Relaxed structures: ZnGeN2

Biaxial strain was applied to ZnGeN2 in the (001) plane. Positive strain is tensile. The atoms and the rest of the lattice relaxed, so that the only stress is the imposed one.

ZnGeN2 (Pna21), -2.4% biaxial strain in the (001) plane, relaxed in PBE (VASP):
{"group": "Pna2_1", "cell": {"a": 5.378, "b": 6.34, "c": 5.308}, "sites": [["Ge", "4a", 0.0771, 0.1246, 0.0019], ["N", "4a", 0.067, 0.1112, 0.3553], ["N", "4a", 0.096, 0.6386, 0.3898], ["Zn", "4a", 0.0841, 0.6259, 0.004]]}

ZnGeN2 (Pna21), -1.2% biaxial strain in the (001) plane, relaxed in PBE (VASP):
{"group": "Pna2_1", "cell": {"a": 5.444, "b": 6.418, "c": 5.278}, "sites": [["Ge", "4a", 0.0767, 0.125, 0.001], ["N", "4a", 0.0665, 0.1107, 0.3572], ["N", "4a", 0.0971, 0.6394, 0.3911], ["Zn", "4a", 0.0841, 0.6252, 0.0016]]}

ZnGeN2 (Pna21), +1.2% biaxial strain in the (001) plane, relaxed in PBE (VASP):
{"group": "Pna2_1", "cell": {"a": 5.577, "b": 6.574, "c": 5.22}, "sites": [["Ge", "4a", 0.0761, 0.1259, 0.9993], ["N", "4a", 0.0654, 0.1096, 0.3604], ["N", "4a", 0.0991, 0.6409, 0.3935], ["Zn", "4a", 0.0847, 0.6243, 0.9978]]}

ZnGeN2 (Pna21), +2.4% biaxial strain in the (001) plane, relaxed in PBE (VASP):
{"group": "Pna2_1", "cell": {"a": 5.643, "b": 6.651, "c": 5.192}, "sites": [["Ge", "4a", 0.0757, 0.1262, 0.9984], ["N", "4a", 0.0648, 0.109, 0.3617], ["N", "4a", 0.1, 0.6416, 0.3946], ["Zn", "4a", 0.0852, 0.624, 0.9963]]}

ZnGeN2 (Pna21), +2.4% biaxial strain in the (001) plane, other dimensions held, relaxed in PBE (VASP):
{"group": "Pna2_1", "cell": {"a": 5.643, "b": 6.651, "c": 5.249}, "sites": [["Ge", "4a", 0.0755, 0.126, 0.999], ["N", "4a", 0.0648, 0.1089, 0.3603], ["N", "4a", 0.1001, 0.6416, 0.3943], ["Zn", "4a", 0.0854, 0.6244, 0.9974]]}
